Relaxed structures: ZrNBr

Sheets with different numbers of (0001) layers were taken from layered ZrNBr, stacked as in the bulk. Indices refer to the conventional cell of the ordered crystal (R-3m). Each sheet stands free in vacuum, and its atoms and in-plane lattice relaxed.

ZrNBr (R-3m), relaxed in PBE+D3(BJ) (VASP):
{"group": "R-3m", "cell": {"a": 3.635, "c": 29.195}, "sites": [["Br", "6c", 0, 0, 0.3878], ["N", "6c", 0, 0, 0.1963], ["Zr", "6c", 0, 0, 0.1222]]}

A sheet of ZrNBr (R-3m), 1 layer, relaxed in PBE+D3(BJ) (VASP):
6
Lattice="3.635 0 0 -1.8175 3.148 0 0 0 19.5533" pbc="T T F"
Br 1.817 1.049 6.49
Zr 0 0 8.476
N 0 2.099 8.909
N 0 0 10.644
Zr 0 2.099 11.078
Br 1.817 1.049 13.063

A sheet of ZrNBr (R-3m), 2 layers, relaxed in PBE+D3(BJ) (VASP):
12
Lattice="3.6347 0 0 -1.8174 3.1478 0 0 0 29.2847" pbc="T T F"
Br 1.817 1.049 6.481
Zr 0 0 8.466
N 0 2.099 8.899
N 0 0 10.633
Zr 0 2.099 11.067
Br 1.817 1.049 13.045
Br 0 0 16.24
Zr 0 2.099 18.218
N 1.817 1.049 18.652
N 0 2.099 20.385
Zr 1.817 1.049 20.819
Br 0 0 22.804

A sheet of ZrNBr (R-3m), 3 layers, relaxed in PBE+D3(BJ) (VASP):
18
Lattice="3.6347 0 0 -1.8174 3.1478 0 0 0 39.0161" pbc="T T F"
Br 1.817 1.049 6.48
Zr 0 0 8.465
N 0 2.099 8.899
N 0 0 10.633
Zr 0 2.099 11.066
Br 1.817 1.049 13.044
Br 0 0 16.231
Zr 0 2.099 18.208
N 1.817 1.049 18.641
N 0 2.099 20.375
Zr 1.817 1.049 20.808
Br 0 0 22.785
Br 0 2.099 25.972
Zr 1.817 1.049 27.95
N 0 0 28.383
N 1.817 1.049 30.117
Zr 0 0 30.551
Br 0 2.099 32.536
